Cu4SnSiTe6 (Cm)

This crystal was modelled from Cu2SnTe3 (Imm2) by replacing 50% of the Sn by Si in an ordered pattern.

How was it computed?
The geometry is from r2SCAN (VASP, 500 eV cutoff) under symmetry constraints. Single-point runs followed with the hybrid HSE06 (VASP). Values from PBEsol (Quantum ESPRESSO) follow a separate relaxation.

Computing times, on virtual CPUs of a shared Intel Xeon server
Method | k-points | One run
r2SCAN (VASP) | 6×5×6 | not given
r2SCAN (GPAW) | 6×5×6 | 6 min on 8 CPUs
PBEsol (Quantum ESPRESSO) | 6×5×6 | not given
HSE06 (VASP) | 6×6×6 | not given
One run is the wall time to compute the 12-atom cell from scratch, at fixed geometry with those k-points, plus any analysis of its bands, orbitals and charges, which differs between methods. HSE06 (VASP) takes its exact exchange from every second k-point along each axis.

HSE06 tends to make a metal's bands too wide and its moments too large, so a GGA is often nearer to measurement. The density of states is a broadened average over interpolated bands, and can be 20% or more from the value at the Fermi level itself.

Where are the atoms?
data_Cu4SnSiTe6
_symmetry_space_group_name_H-M 'Cm'
_symmetry_Int_Tables_number 8
_cell_length_a 7.363
_cell_length_b 12.757
_cell_length_c 7.365
_cell_angle_alpha 90
_cell_angle_beta 108.39
_cell_angle_gamma 90
loop_
_atom_site_label
_atom_site_fract_x
_atom_site_fract_y
_atom_site_fract_z
Cu1 0.4979 0.1711 0.0008
Cu2 0.0017 0.1653 0.4983
Si1 0.9874 0 0.0135
Sn1 0.4863 0 0.5144
Te1 0.3624 0 0.1023
Te2 0.8981 0 0.6395
Te3 0.3682 0.3342 0.1322
Te4 0.3624 0.1827 0.6365

What is known of its stability?
At 0 K, the machine-learned potential MACE-MPA-0 finds no imaginary vibration at the zone centre. Its r2SCAN energy of mixing from Cu2SnTe3 and Cu2SiTe3 in the Imm2 structure is +4 meV/atom.

What does the calculation predict?
Method | Formation energy (eV/atom) | Volume per atom (Å³) | Density of states within 0.4 eV of E_F (states/eV per atom)
r2SCAN | −0.143 | 27.35 | 0.16
HSE06 | n/a | n/a | 0.07
PBEsol | −0.042 | 26.89 | 0.20

It has no band gap in r2SCAN, and the states at the Fermi level are mainly Te p and Cu d. It has none in HSE06 either.